Computed properties of Zr5NbC2As2 (Amm2)

Zr5NbC2As2 was modelled from Nb3CAs (Cmcm) by replacing 83.3% of the Nb by Ti in an ordered pattern, then replacing Ti by Zr.

Structure relaxed by r2SCAN in the program VASP. Relaxed separately: PBEsol (VASP) and the machine-learned potential PET-OMat-S.

Computing times, on virtual CPUs of a shared Intel Xeon server
Method | k-points | One run
r2SCAN (VASP) | 10×10×4 | not given
r2SCAN (GPAW) | 10×10×4 | 6.4 min on 8 CPUs
PBEsol (VASP) | 10×10×4 | not given
TM (VASP) | 10×10×4 | not given
PET-OMat-S | n/a | under 1 s on 1 CPU
One run is the wall time to compute the 10-atom cell from scratch, at fixed geometry with those k-points, plus any analysis of its bands, orbitals and charges, which differs between methods.

In a related crystal, the density of states at E_F still moved on a denser k-mesh. The formation energy's elemental references include diamond-cubic C. The density of states is a broadened average over interpolated bands, and can be 20% or more from the value at the Fermi level itself.

The crystal is orthorhombic (Amm2). Its primitive cell in extended XYZ format, in Å:
10
Lattice="1.7433 -5.6468 0 1.7433 5.6468 0 0 0 8.5611" pbc="T T T"
C 1.743 5.64 8.504
C 1.743 5.64 4.338
As 1.743 2.775 2.14
As 1.743 -2.681 6.421
Zr 1.743 -4.982 2.14
Zr 1.743 -1.482 0.435
Zr 1.743 1.466 8.036
Zr 1.743 1.466 4.805
Zr 1.743 -1.482 3.845
Nb 1.743 4.934 6.421

Property | Method and value
Formation energy (eV/atom) | r2SCAN gives −1.077, PBEsol gives −1.007, PET-OMat-S gives −0.960
Volume per atom (Å³) | r2SCAN gives 16.85, PBEsol gives 16.41, PET-OMat-S gives 16.96
Bulk modulus (GPa) | PET-OMat-S gives 150
Density of states at E_F (states/eV per atom) | r2SCAN gives 0.35, PBEsol gives 0.36

It has no band gap in r2SCAN, and the states at the Fermi level are mainly Zr d and Nb d.

At 0 K, PET-OMat-S finds no imaginary vibration in a supercell of 80 atoms.